Relaxed structures: Cs3RbBr2I2

Films of Cs3RbBr2I2 with (10-10) faces were cut to different thicknesses. Each has the bulk's composition, and bare surfaces. Indices refer to the conventional cell of the ordered crystal (R-3m). The in-plane lattice was held at the bulk's, and all atoms relaxed.

The (10-10) surface of Cs3RbBr2I2 (R-3m), 4.5 Å film, relaxed in PBEsol:
24
Lattice="5.1607 0 0 0 51.0659 0 0 0 15.9795" pbc="T T F"
Cs 2.58 29.476 5.426
Cs 0 48.903 5.359
I 0 26.959 6.137
Br 2.58 50.861 6.115
Br 0 16.815 6.156
Br 2.58 32.537 6.484
Rb 2.58 18.567 6.869
I 2.58 46.543 7.023
Cs 2.58 24.663 7.38
Cs 2.58 14.569 7.466
I 2.58 11.121 7.885
Cs 0 8.511 7.99
Rb 0 34.044 7.99
I 2.58 5.901 8.095
Cs 2.58 2.453 8.513
Cs 2.58 43.425 8.599
I 2.58 21.545 8.956
Rb 2.58 49.52 9.111
Br 2.58 35.551 9.496
Br 0 0.207 9.824
I 0 41.129 9.843
Br 2.58 17.227 9.865
Cs 0 19.185 10.621
Cs 2.58 38.612 10.553

The (10-10) surface of Cs3RbBr2I2 (R-3m), 6.0 Å film, relaxed in PBEsol:
32
Lattice="5.1607 0 0 0 51.0659 0 0 0 17.4693" pbc="T T F"
Cs 2.58 3.553 4.882
Cs 0 10.018 5.68
I 2.58 7.082 5.763
I 2.58 12.649 5.754
Br 0 2.878 6.875
I 0 41.291 6.872
Cs 2.58 43.923 6.876
Br 2.58 34.996 6.994
Rb 2.58 15.815 7.222
Cs 2.58 38.386 7.458
Br 2.58 47.262 7.666
Cs 0 21.767 8
I 2.58 24.413 8.079
Br 2.58 19.012 8.226
Cs 0 6.133 8.289
Rb 2.58 50.47 8.64
Rb 0 34.64 8.829
Br 0 15.032 9.243
Cs 2.58 27.911 9.181
I 0 9.631 9.39
Cs 2.58 12.277 9.47
Br 0 37.848 9.803
Cs 0 46.724 10.011
Rb 0 18.229 10.247
Br 0 50.114 10.475
Br 2.58 31.166 10.595
Cs 0 41.187 10.593
I 2.58 43.819 10.597
I 0 21.395 11.715
I 0 26.962 11.706
Cs 2.58 24.026 11.789
Cs 0 30.491 12.587

The (10-10) surface of Cs3RbBr2I2 (R-3m), 7.4 Å film, relaxed in PBEsol:
40
Lattice="5.1607 0 0 0 51.0659 0 0 0 18.9591" pbc="T T F"
I 2.58 13.597 5.14
Cs 2.58 1.458 5.817
I 2.58 25.209 5.754
Cs 0 22.565 6.232
Rb 2.58 16.835 6.394
Cs 2.58 28.873 6.372
Br 2.58 49.325 6.638
Cs 2.58 41.064 6.92
Br 2.58 20.055 6.965
Cs 0 12.684 7.39
Br 2.58 32.218 7.471
I 0 38.535 7.729
I 2.58 44.447 7.783
Cs 0 47.162 7.808
Br 0 1.942 7.979
Cs 2.58 35.582 8.033
Br 0 16.054 8.483
I 0 28.198 8.907
Rb 0 19.405 9.333
Rb 2.58 0 9.48
Cs 2.58 25.533 9.48
Rb 0 31.661 9.626
I 0 22.867 10.052
Br 0 35.012 10.476
Cs 2.58 15.484 10.926
Br 0 49.124 10.98
Cs 0 3.904 11.151
I 2.58 6.619 11.177
I 0 12.531 11.23
Br 2.58 18.848 11.488
Cs 0 38.381 11.57
Cs 2.58 10.002 12.039
Br 2.58 31.011 11.994
Br 2.58 1.741 12.321
Cs 2.58 22.193 12.587
Rb 2.58 34.23 12.565
Cs 0 28.501 12.727
Cs 2.58 49.608 13.143
I 2.58 25.857 13.205
I 2.58 37.469 13.819
